Ge2Cu3ZnO6 (P4mm)

Ge2Cu3ZnO6 was derived from Cd2Sn3ZnO6 (P4mm; itself made from SnO by substitution) by replacing Cd by Ge, then replacing Sn by Cu.

r2SCAN+rVV10: meta-GGA DFT (our DFT code), gave the structure
rVV10: plane-wave DFT (our DFT code), relaxed for itself

Computing times, on virtual CPUs of a shared Intel Xeon server
Method | k-points | One run
r2SCAN+rVV10 (our DFT code) | 8×8×2 | 4.3 min on 2 CPUs
r2SCAN+rVV10 (VASP) | 8×8×2 | not given
rVV10 (our DFT code) | 8×8×2 | 1.9 min on 1 CPU
r2SCAN+rVV10 (our DFT code, second run) | 8×8×2 | 86 s on 2 CPUs
HSE06 (our DFT code) | 8×8×2 | 3 min on 8 CPUs
One run is the wall time to compute the 12-atom cell from scratch, at fixed geometry with those k-points, plus any analysis of its bands, orbitals and charges, which differs between methods.

The cell's proportions changed by 23% as it relaxed. A machine-learned potential finds that this structure, once disturbed, distorts and gains at least 119 meV per atom. r2SCAN+rVV10 tends to overstate a metal's moments. r2SCAN+rVV10 often misses the gap of magnetic compounds like this one. The density of states is a broadened average over interpolated bands, and can be 20% or more from the value at the Fermi level itself. The spins were started parallel, and another order may lie lower.

{"space_group": "P4mm (No. 99)", "abc_angstrom": [3.767, 3.767, 11.092], "angles": [90, 90, 90], "sites": [["O", "2c", 0, 0.5, 0.9703], ["O", "2c", 0, 0.5, 0.3231], ["O", "2c", 0, 0.5, 0.6836], ["Zn", "1b", 0.5, 0.5, 0.6361], ["Ge", "1a", 0, 0, 0.0587], ["Ge", "1a", 0, 0, 0.4072], ["Cu", "1b", 0.5, 0.5, 0.2915], ["Cu", "1a", 0, 0, 0.7127], ["Cu", "1b", 0.5, 0.5, 0.9399]]}

Property | r2SCAN+rVV10 | rVV10
Formation energy (eV/atom) | −0.811 | −0.837
Spin moment per atom (μB) | 0.05 | 0.04
Volume per atom (Å³) | 13.12 | 13.85
Density of states within 0.4 eV of E_F (states/eV per atom) | 0.25 | 0.34

It has no band gap in r2SCAN+rVV10, and the states at the Fermi level are mainly Cu d and O p. With 10×10×3 k-points in place of 8×8×2, r2SCAN+rVV10 gives a spin moment per atom of 0.09 μB. The hybrid HSE06 in our DFT code disagrees on the spin moment per atom, giving 0.25 μB. Local-orbital LDA in the program CP2K has no result, as it failed a test of convergence. PBEsol+DMFT in the program w2dynamics has no result, as it moved more charge than its fixed density allows.

At 0 K, rVV10 finds a vibration that is very soft or unstable.